Tetragonal TiZrNi from first principles

TiZrNi was built from TiNbNi (I4mm) by replacing Nb by Zr.

r2SCAN: meta-GGA DFT (our DFT code), gave the structure
PBEsol: plane-wave DFT (our DFT code), relaxed for itself

Computing times, on virtual CPUs of a shared AMD EPYC server
Method | k-points | One run
r2SCAN (our DFT code) | 14×14×14 | 58 s on 1 CPU
PBEsol (our DFT code) | 14×14×14 | 53 s on 1 CPU
r2SCAN+rVV10 (our DFT code) | 14×14×14 | 35 s on 1 CPU
HSE06 (our DFT code) | 11×11×11 | 63 s on 6 CPUs
RPA@r2SCAN (VASP) | n/a | not given
One run is the wall time to compute the 3-atom cell from scratch, at fixed geometry with those k-points, plus any analysis of its bands, orbitals and charges, which differs between methods. The RPA's time for a cell covers about twenty starts of its program, on the primitive cell and several k-meshes, which count as one run.

The properties listed below are for a state with no moment on Ni. The plasma energy is the unscreened one, from the bands' slopes on the Fermi surface, which was sampled on a fine grid of its own, and not on the k-mesh. It is not the plasmon's energy, which is shifted by transitions between bands. Among metals that have been measured, Drude fits to optical data mostly come within 10% of such values for simple and noble metals. They are up to about 40% lower for transition metals and their compounds, and lower still for strongly correlated ones. The mean over directions is a root mean square. The product ρλ of resistivity and mean free path follows from the Fermi surface alone, which was sampled on a fine grid of its own, and not on the k-mesh. It assumes one mean free path λ for all electrons, and gives neither ρ nor λ by itself. The smaller it is, the less resistivity a thin film's or wire's surfaces add. As a guide to real films it is rough: among metals that have been measured, fits to resistivity against thickness match it for some, and are larger for most, at times tenfold. The mean over directions is a harmonic one.

data_TiZrNi
_symmetry_space_group_name_H-M 'I4mm'
_symmetry_Int_Tables_number 107
_cell_length_a 3.06
_cell_length_b 3.06
_cell_length_c 10.559
_cell_angle_alpha 90
_cell_angle_beta 90
_cell_angle_gamma 90
loop_
_atom_site_label
_atom_site_fract_x
_atom_site_fract_y
_atom_site_fract_z
Ti1 0 0 0.9957
Ni1 0 0 0.3713
Zr1 0 0 0.6906

At 0 K, PBEsol finds an imaginary vibration in a supercell of 375 atoms, which may only come from too few k-points. The RPA's numerical error is about 5 meV per atom in a crystal with a clear gap and 15 in one without, or at times three times that, so it doesn't resolve smaller differences. Its formation energies count from magnetic elements whose own energies can be 0.1 to 0.2 eV per atom off. In RPA@r2SCAN (VASP), at the r2SCAN geometry, this crystal's formation energy from the elements is −0.231 eV/atom.

Formation energy (eV/atom): r2SCAN gives −0.245, PBEsol gives −0.276
Volume per atom (Å³): r2SCAN gives 16.48, PBEsol gives 16.02
Drude plasma energy (mean over directions), in eV: r2SCAN gives 3.89, PBEsol gives 4.00
Resistivity times mean free path, ρλ (mean over directions), in 10⁻¹⁶ Ω m²: r2SCAN gives 10.8, PBEsol gives 10.8

It has no band gap in r2SCAN, and the states at the Fermi level are mainly Zr d, Ti d and Ni d. It has none in HSE06 either.